Relaxed structures: Cu2HgGeS4

In Cu2HgGeS4, one Cu atom in 8 was replaced by Mn, Pd or Pt. All runs used one cell of 32 atoms, in which the atoms and the lattice relaxed.

Mn substituting for Cu in Cu2HgGeS4 (I-42m), 1 in 8, spin-polarized, relaxed in r2SCAN:
{"group": "I-4", "cell": {"a": 7.899, "c": 20.86}, "sites": [["Cu", "2a", 0, 0, 0], ["Cu", "2b", 0, 0, 0.5], ["Cu", "2c", 0, 0.5, 0.25], ["Cu", "4e", 0, 0, 0.2522], ["Cu", "4f", 0, 0.5, 0.5004], ["Ge", "8g", 0.2465, 0.2505, 0.3761], ["Hg", "8g", 0.2398, 0.749, 0.3787], ["Mn", "2d", 0, 0.5, 0.75], ["S", "8g", 0.0232, 0.2412, 0.8104], ["S", "8g", 0.0259, 0.75, 0.5568], ["S", "8g", 0.0263, 0.2509, 0.3068], ["S", "8g", 0.0263, 0.7496, 0.0561]]}

Mn substituting for Cu in Cu2HgGeS4 (I-42m), 1 in 8, spin-polarized, relaxed in PBEsol:
{"group": "I-4", "cell": {"a": 7.759, "c": 20.989}, "sites": [["Cu", "2a", 0, 0, 0], ["Cu", "2b", 0, 0, 0.5], ["Cu", "2c", 0, 0.5, 0.25], ["Cu", "4e", 0, 0, 0.2521], ["Cu", "4f", 0, 0.5, 0.5003], ["Ge", "8g", 0.2479, 0.252, 0.3757], ["Hg", "8g", 0.2455, 0.7514, 0.3771], ["Mn", "2d", 0, 0.5, 0.75], ["S", "8g", 0.0202, 0.2445, 0.8076], ["S", "8g", 0.0207, 0.7496, 0.0557], ["S", "8g", 0.0214, 0.2512, 0.3065], ["S", "8g", 0.0235, 0.7502, 0.5561]]}

Mn substituting for Cu in Cu2HgGeS4 (I-42m), 1 in 8, spin-polarized, relaxed in r2SCAN+rVV10:
{"group": "I-4", "cell": {"a": 7.869, "c": 20.727}, "sites": [["Cu", "2a", 0, 0, 0], ["Cu", "2b", 0, 0, 0.5], ["Cu", "2c", 0, 0.5, 0.25], ["Cu", "4e", 0, 0, 0.2522], ["Cu", "4f", 0, 0.5, 0.5005], ["Ge", "8g", 0.2465, 0.2506, 0.3761], ["Hg", "8g", 0.24, 0.7491, 0.3787], ["Mn", "2d", 0, 0.5, 0.75], ["S", "8g", 0.0225, 0.241, 0.8103], ["S", "8g", 0.0256, 0.7501, 0.5566], ["S", "8g", 0.0259, 0.251, 0.3066], ["S", "8g", 0.0259, 0.7496, 0.0559]]}

Pd substituting for Cu in Cu2HgGeS4 (I-42m), 1 in 8, spin-polarized, relaxed in r2SCAN:
{"group": "I-4", "cell": {"a": 7.789, "c": 21.184}, "sites": [["Cu", "2a", 0, 0, 0], ["Cu", "2b", 0, 0, 0.5], ["Cu", "2c", 0, 0.5, 0.25], ["Cu", "4e", 0, 0, 0.2487], ["Cu", "4f", 0, 0.5, 0.5024], ["Ge", "8g", 0.2457, 0.7498, 0.1239], ["Hg", "8g", 0.2464, 0.7494, 0.3759], ["Pd", "2d", 0, 0.5, 0.75], ["S", "8g", 0.0232, 0.7472, 0.0556], ["S", "8g", 0.0232, 0.2424, 0.8104], ["S", "8g", 0.026, 0.7513, 0.5582], ["S", "8g", 0.0262, 0.2503, 0.3076]]}

Pd substituting for Cu in Cu2HgGeS4 (I-42m), 1 in 8, spin-polarized, relaxed in PBEsol:
{"group": "I-4", "cell": {"a": 7.716, "c": 21.13}, "sites": [["Cu", "2a", 0, 0, 0], ["Cu", "2b", 0, 0, 0.5], ["Cu", "2c", 0, 0.5, 0.25], ["Cu", "4e", 0, 0, 0.2491], ["Cu", "4f", 0, 0.5, 0.5024], ["Ge", "8g", 0.246, 0.7502, 0.124], ["Hg", "8g", 0.2455, 0.7485, 0.376], ["Pd", "2d", 0, 0.5, 0.75], ["S", "8g", 0.0199, 0.2432, 0.8094], ["S", "8g", 0.0211, 0.7473, 0.0547], ["S", "8g", 0.023, 0.7513, 0.5575], ["S", "8g", 0.0241, 0.2502, 0.3066]]}

Pd substituting for Cu in Cu2HgGeS4 (I-42m), 1 in 8, spin-polarized, relaxed in r2SCAN+rVV10:
{"group": "I-4", "cell": {"a": 7.758, "c": 21.063}, "sites": [["Cu", "2a", 0, 0, 0], ["Cu", "2b", 0, 0, 0.5], ["Cu", "2c", 0, 0.5, 0.25], ["Cu", "4e", 0, 0, 0.249], ["Cu", "4f", 0, 0.5, 0.5026], ["Ge", "8g", 0.2455, 0.7499, 0.1239], ["Hg", "8g", 0.2462, 0.7493, 0.3759], ["Pd", "2d", 0, 0.5, 0.75], ["S", "8g", 0.0227, 0.2421, 0.8103], ["S", "8g", 0.0229, 0.7471, 0.0553], ["S", "8g", 0.0257, 0.7514, 0.5581], ["S", "8g", 0.0261, 0.2503, 0.3074]]}

Pt substituting for Cu in Cu2HgGeS4 (I-42m), 1 in 8, relaxed in r2SCAN:
{"group": "I-4", "cell": {"a": 7.786, "c": 21.188}, "sites": [["Cu", "2a", 0, 0, 0], ["Cu", "2b", 0, 0, 0.5], ["Cu", "2c", 0, 0.5, 0.25], ["Cu", "4e", 0, 0, 0.2482], ["Cu", "4f", 0, 0.5, 0.5023], ["Ge", "8g", 0.2473, 0.7512, 0.1242], ["Hg", "8g", 0.2429, 0.7475, 0.3767], ["Pt", "2d", 0, 0.5, 0.75], ["S", "8g", 0.02, 0.2452, 0.8098], ["S", "8g", 0.0249, 0.7476, 0.0556], ["S", "8g", 0.025, 0.751, 0.5583], ["S", "8g", 0.0275, 0.2499, 0.3073]]}

Pt substituting for Cu in Cu2HgGeS4 (I-42m), 1 in 8, relaxed in PBEsol:
{"group": "I-4", "cell": {"a": 7.718, "c": 21.13}, "sites": [["Cu", "2a", 0, 0, 0], ["Cu", "2b", 0, 0, 0.5], ["Cu", "2c", 0, 0.5, 0.25], ["Cu", "4e", 0, 0, 0.2488], ["Cu", "4f", 0, 0.5, 0.5024], ["Ge", "8g", 0.2472, 0.7514, 0.1241], ["Hg", "8g", 0.2421, 0.747, 0.3767], ["Pt", "2d", 0, 0.5, 0.75], ["S", "8g", 0.0168, 0.245, 0.8089], ["S", "8g", 0.0222, 0.7511, 0.5575], ["S", "8g", 0.0224, 0.7475, 0.0545], ["S", "8g", 0.0254, 0.25, 0.3063]]}

Pt substituting for Cu in Cu2HgGeS4 (I-42m), 1 in 8, relaxed in r2SCAN+rVV10:
{"group": "I-4", "cell": {"a": 7.755, "c": 21.066}, "sites": [["Cu", "2a", 0, 0, 0], ["Cu", "2b", 0, 0, 0.5], ["Cu", "2c", 0, 0.5, 0.25], ["Cu", "4e", 0, 0, 0.2485], ["Cu", "4f", 0, 0.5, 0.5024], ["Ge", "8g", 0.2472, 0.7514, 0.1242], ["Hg", "8g", 0.2426, 0.7475, 0.3767], ["Pt", "2d", 0, 0.5, 0.75], ["S", "8g", 0.0194, 0.2447, 0.8097], ["S", "8g", 0.0246, 0.7475, 0.0554], ["S", "8g", 0.0247, 0.751, 0.5582], ["S", "8g", 0.0275, 0.2499, 0.307]]}
